Relaxed structures: MgCu2

Hydrostatic pressure was applied to MgCu2. The atoms and the lattice relaxed at each pressure.

MgCu2 (Fd-3m), relaxed in PBE+D3 (GPAW):
{"group": "Fd-3m", "origin": 2, "cell": {"a": 6.922}, "sites": [["Cu", "16d", 0, 0, 0.5], ["Mg", "8a", 0.125, 0.125, 0.125]]}

MgCu2 (Fd-3m), at 15 GPa, relaxed in PBE+D3 (GPAW):
{"group": "Fd-3m", "origin": 2, "cell": {"a": 6.667}, "sites": [["Cu", "16d", 0, 0, 0.5], ["Mg", "8a", 0.125, 0.125, 0.125]]}
